Relaxed structures: HfTi4N5

The amount of O in HfTi4N5 was varied, by putting it in place of one N atom (site 2 of 3) in cells of 40 and 10 atoms. In each cell the atoms and the lattice relaxed.

HfTi4N5 (R-3m), relaxed in r2SCAN (our DFT code):
{"group": "R-3m", "cell": {"a": 3.046, "c": 37.093}, "sites": [["Hf", "3a", 0, 0, 0], ["N", "3b", 0, 0, 0.5], ["N", "6c", 0, 0, 0.1016], ["N", "6c", 0, 0, 0.2974], ["Ti", "6c", 0, 0, 0.1995], ["Ti", "6c", 0, 0, 0.4027]]}

HfTi4N5 (R-3m), relaxed in WC (SIESTA):
{"group": "R-3m", "cell": {"a": 3.033, "c": 36.974}, "sites": [["Hf", "3a", 0, 0, 0], ["N", "3b", 0, 0, 0.5], ["N", "6c", 0, 0, 0.1016], ["N", "6c", 0, 0, 0.2972], ["Ti", "6c", 0, 0, 0.1994], ["Ti", "6c", 0, 0, 0.4027]]}

O substituting for N (site 2 of 3) in HfTi4N5 (R-3m), 5% O, relaxed in r2SCAN (our DFT code):
{"group": "R3m", "cell": {"a": 6.091, "c": 37.138}, "sites": [["Hf", "3a", 0, 0, 0.0001], ["Hf", "9b", 0.0059, 0.5029, 0.9992], ["N", "3a", 0, 0, 0.1028], ["N", "3a", 0, 0, 0.297], ["N", "3a", 0, 0, 0.4999], ["N", "3a", 0, 0, 0.8982], ["N", "9b", 0.0003, 0.5001, 0.8983], ["N", "9b", 0.0008, 0.5004, 0.5001], ["N", "9b", 0.001, 0.5005, 0.2974], ["N", "9b", 0.1667, 0.3335, 0.0359], ["N", "9b", 0.1677, 0.3355, 0.4345], ["O", "3a", 0, 0, 0.7024], ["Ti", "3a", 0, 0, 0.1994], ["Ti", "3a", 0, 0, 0.4025], ["Ti", "3a", 0, 0, 0.5969], ["Ti", "3a", 0, 0, 0.8006], ["Ti", "9b", 0.0005, 0.5002, 0.1996], ["Ti", "9b", 0.0012, 0.5006, 0.8005], ["Ti", "9b", 0.167, 0.334, 0.9308], ["Ti", "9b", 0.1757, 0.3514, 0.7371]]}

O substituting for N (site 2 of 3) in HfTi4N5 (R-3m), 5% O, relaxed in PBEsol (our DFT code):
{"group": "R3m", "cell": {"a": 6.048, "c": 36.915}, "sites": [["Hf", "3a", 0, 0, 0.9999], ["Hf", "9b", 0.1691, 0.3382, 0.3341], ["N", "3a", 0, 0, 0.1018], ["N", "3a", 0, 0, 0.5001], ["N", "3a", 0, 0, 0.7033], ["N", "3a", 0, 0, 0.8973], ["N", "9b", 0.0005, 0.5003, 0.2971], ["N", "9b", 0.0019, 0.501, 0.8987], ["N", "9b", 0.1668, 0.3337, 0.4351], ["N", "9b", 0.1669, 0.3337, 0.0364], ["N", "9b", 0.167, 0.3341, 0.8332], ["O", "3a", 0, 0, 0.2969], ["Ti", "3a", 0, 0, 0.1993], ["Ti", "3a", 0, 0, 0.4031], ["Ti", "3a", 0, 0, 0.5975], ["Ti", "3a", 0, 0, 0.8007], ["Ti", "9b", 0.0002, 0.5001, 0.4025], ["Ti", "9b", 0.0165, 0.5082, 0.5963], ["Ti", "9b", 0.1668, 0.3336, 0.1339], ["Ti", "9b", 0.1671, 0.3342, 0.5327]]}

O substituting for N (site 2 of 3) in HfTi4N5 (R-3m), 20% O, relaxed in r2SCAN (our DFT code) (doubtful):
10
Lattice="3.0265 0 0 -1.5133 -2.621 0 0 1.7474 -12.5621" pbc="T T T"
O 0 0 -11.184
Ti 1.513 0.874 -9.809
N 1.513 -0.874 -8.715
Ti 0 0 -7.513
N 0 -1.747 -6.269
Ti 1.513 -0.874 -5.053
N 0 0 -3.849
Ti 0 -1.747 -2.615
N 1.513 -0.874 -1.419
Hf 0 0 -0.103

O substituting for N (site 2 of 3) in HfTi4N5 (R-3m), 20% O, relaxed in PBEsol (our DFT code):
10
Lattice="3.0066 0 0 -1.5033 -2.6038 0 0 1.7359 -12.4754" pbc="T T T"
O 0 0 -11.099
Ti 1.503 0.868 -9.749
N 1.503 -0.868 -8.654
Ti 0 0 -7.459
N 0 -1.736 -6.229
Ti 1.503 -0.868 -5.019
N 0 0 -3.823
Ti 0 -1.736 -2.602
N 1.503 -0.868 -1.412
Hf 0 0 -0.094

O substituting for N (site 2 of 3) in HfTi4N5 (R-3m), 20% O, relaxed in WC (SIESTA):
10
Lattice="3.0172 0 0 -1.5086 -2.613 0 0 1.742 -12.4972" pbc="T T T"
O 0 0 -11.125
Ti 1.509 0.871 -9.774
N 1.509 -0.871 -8.673
Ti 0 0 -7.473
N 0 -1.742 -6.24
Ti 1.509 -0.871 -5.026
N 0 0 -3.827
Ti 0 -1.742 -2.603
N 1.509 -0.871 -1.405
Hf 0 0 -0.091
